Relaxed structures: BaSrTi2O6

In BaSrTi2O6, every Ti atom was replaced by Zr or Hf. Each began in the structure of BaSrTi2O6, and the atoms and the lattice relaxed within its symmetry.

BaSrHf2O6 (P4/mmm), held on the lattice of BaSrTi2O6, relaxed in PBE (GPAW):
{"group": "P4/mmm", "cell": {"a": 3.987, "c": 7.97}, "sites": [["Ba", "1a", 0, 0, 0], ["Hf", "2h", 0.5, 0.5, 0.2525], ["O", "1c", 0.5, 0.5, 0], ["O", "1d", 0.5, 0.5, 0.5], ["O", "4i", 0, 0.5, 0.258], ["Sr", "1b", 0, 0, 0.5]]}
